Relaxed structures: Mo

Shear strain was applied to pure Mo between [001] and [110]. The strain is the decrease of the right angle between them, in hundredths of a radian. Only the atoms relaxed in the strained cells.

Mo (Im-3m), +1.5% shear strain between [001] and [110], relaxed in PBEsol (our DFT code):
{"group": "C2/m", "cell": {"a": 3.129, "b": 4.426, "c": 2.691, "beta": 124.69}, "sites": [["Mo", "2a", 0, 0, 0]]}

Mo (Im-3m), +1.5% shear strain between [001] and [110], relaxed in PBE (VASP):
{"group": "C2/m", "cell": {"a": 3.159, "b": 4.468, "c": 2.716, "beta": 124.69}, "sites": [["Mo", "2a", 0, 0, 0]]}

Mo (Im-3m), +1.5% shear strain between [001] and [110], relaxed in r2SCAN (our DFT code):
{"group": "C2/m", "cell": {"a": 3.151, "b": 4.455, "c": 2.709, "beta": 124.69}, "sites": [["Mo", "2a", 0, 0, 0]]}

Mo (Im-3m), +1.5% shear strain between [001] and [110], relaxed in WC (SIESTA):
{"group": "C2/m", "cell": {"a": 3.142, "b": 4.443, "c": 2.701, "beta": 124.69}, "sites": [["Mo", "2a", 0, 0, 0]]}

Mo (Im-3m), +3% shear strain between [001] and [110], relaxed in PBEsol (our DFT code):
{"group": "C2/m", "cell": {"a": 3.13, "b": 4.426, "c": 2.672, "beta": 124.11}, "sites": [["Mo", "2a", 0, 0, 0]]}

Mo (Im-3m), +3% shear strain between [001] and [110], relaxed in PBE (VASP):
{"group": "C2/m", "cell": {"a": 3.159, "b": 4.468, "c": 2.697, "beta": 124.11}, "sites": [["Mo", "2a", 0, 0, 0]]}

Mo (Im-3m), +3% shear strain between [001] and [110], relaxed in r2SCAN (our DFT code):
{"group": "C2/m", "cell": {"a": 3.151, "b": 4.455, "c": 2.69, "beta": 124.11}, "sites": [["Mo", "2a", 0, 0, 0]]}

Mo (Im-3m), +3% shear strain between [001] and [110], relaxed in WC (SIESTA):
{"group": "C2/m", "cell": {"a": 3.142, "b": 4.443, "c": 2.682, "beta": 124.11}, "sites": [["Mo", "2a", 0, 0, 0]]}

Mo (Im-3m), +4.5% shear strain between [001] and [110], relaxed in PBEsol (our DFT code):
{"group": "C2/m", "cell": {"a": 3.13, "b": 4.426, "c": 2.653, "beta": 123.54}, "sites": [["Mo", "2a", 0, 0, 0]]}

Mo (Im-3m), +4.5% shear strain between [001] and [110], relaxed in PBE (VASP):
{"group": "C2/m", "cell": {"a": 3.16, "b": 4.468, "c": 2.678, "beta": 123.54}, "sites": [["Mo", "2a", 0, 0, 0]]}

Mo (Im-3m), +4.5% shear strain between [001] and [110], relaxed in r2SCAN (our DFT code):
{"group": "C2/m", "cell": {"a": 3.151, "b": 4.455, "c": 2.671, "beta": 123.54}, "sites": [["Mo", "2a", 0, 0, 0]]}

Mo (Im-3m), +4.5% shear strain between [001] and [110], relaxed in WC (SIESTA):
{"group": "C2/m", "cell": {"a": 3.142, "b": 4.443, "c": 2.663, "beta": 123.54}, "sites": [["Mo", "2a", 0, 0, 0]]}
